Relaxed structures: Co2PdNi5

The amount of Pt in Co2PdNi5 was varied, by putting it in place of one Ni atom (site 2 of 5) in cells of 32 and 8 atoms. In each cell the atoms and the lattice relaxed.

Co2PdNi5 (R3m), spin-polarized, relaxed in r2SCAN:
{"group": "R3m", "cell": {"a": 2.526, "c": 48.841}, "sites": [["Co", "3a", 0, 0, 0.2537], ["Co", "3a", 0, 0, 0.6269], ["Ni", "3a", 0, 0, 0.0012], ["Ni", "3a", 0, 0, 0.1228], ["Ni", "3a", 0, 0, 0.3753], ["Ni", "3a", 0, 0, 0.4962], ["Ni", "3a", 0, 0, 0.749], ["Pd", "3a", 0, 0, 0.8748]]}

Pt substituting for Ni (site 2 of 5) in Co2PdNi5 (R3m), 5% Pt, spin-polarized, relaxed in r2SCAN:
{"group": "R3m", "cell": {"a": 5.076, "c": 49.117}, "sites": [["Co", "3a", 0, 0, 0.2467], ["Co", "3a", 0, 0, 0.874], ["Co", "9b", 0, 0.5, 0.8738], ["Co", "9b", 0.0006, 0.5003, 0.2467], ["Ni", "3a", 0, 0, 0.0034], ["Ni", "3a", 0, 0, 0.3765], ["Ni", "3a", 0, 0, 0.4996], ["Ni", "3a", 0, 0, 0.7502], ["Ni", "9b", 0.0001, 0.5001, 0.1248], ["Ni", "9b", 0.0006, 0.5003, 0.3765], ["Ni", "9b", 0.005, 0.5025, 0.5], ["Ni", "9b", 0.1669, 0.3337, 0.3367], ["Ni", "9b", 0.1693, 0.3387, 0.083], ["Pd", "3a", 0, 0, 0.625], ["Pd", "9b", 0.1667, 0.3334, 0.9586], ["Pt", "3a", 0, 0, 0.1247]]}

Pt substituting for Ni (site 2 of 5) in Co2PdNi5 (R3m), 5% Pt, spin-polarized, relaxed in PBEsol:
{"group": "R3m", "cell": {"a": 5.045, "c": 48.792}, "sites": [["Co", "3a", 0, 0, 0.3742], ["Co", "3a", 0, 0, 0.7466], ["Co", "9b", 0.0005, 0.5002, 0.7467], ["Co", "9b", 0.1671, 0.3341, 0.7072], ["Ni", "3a", 0, 0, 0.2503], ["Ni", "3a", 0, 0, 0.5032], ["Ni", "3a", 0, 0, 0.8762], ["Ni", "3a", 0, 0, 0.9997], ["Ni", "9b", 0, 0.5, 0.6249], ["Ni", "9b", 0.0006, 0.5003, 0.8765], ["Ni", "9b", 0.0046, 0.5023, 0.0003], ["Ni", "9b", 0.1669, 0.3337, 0.8365], ["Ni", "9b", 0.1692, 0.3385, 0.5831], ["Pd", "3a", 0, 0, 0.125], ["Pd", "9b", 0.1667, 0.3333, 0.4583], ["Pt", "3a", 0, 0, 0.6249]]}

Pt substituting for Ni (site 2 of 5) in Co2PdNi5 (R3m), 20% Pt, spin-polarized, relaxed in r2SCAN:
8
Lattice="1.2983 2.2488 0 -1.2983 2.2488 0 0 -1.4992 16.4456" pbc="T T T"
Pt 0 1.499 2.07
Ni 0 2.998 4.255
Ni 0 0 6.176
Ni 0 1.499 8.104
Pd 0 2.998 10.269
Co 0 0 12.448
Co 0 1.499 14.367
Ni 0 2.998 16.316

Pt substituting for Ni (site 2 of 5) in Co2PdNi5 (R3m), 20% Pt, spin-polarized, relaxed in PBEsol:
8
Lattice="1.2885 2.2318 0 -1.2885 2.2318 0 0 -1.4878 16.3665" pbc="T T T"
Pt 0 1.488 2.053
Ni 0 2.976 4.231
Ni 0 0 6.149
Ni 0 1.488 8.069
Pd 0 2.976 10.227
Co 0 0 12.393
Co 0 1.488 14.294
Ni 0 2.976 16.233
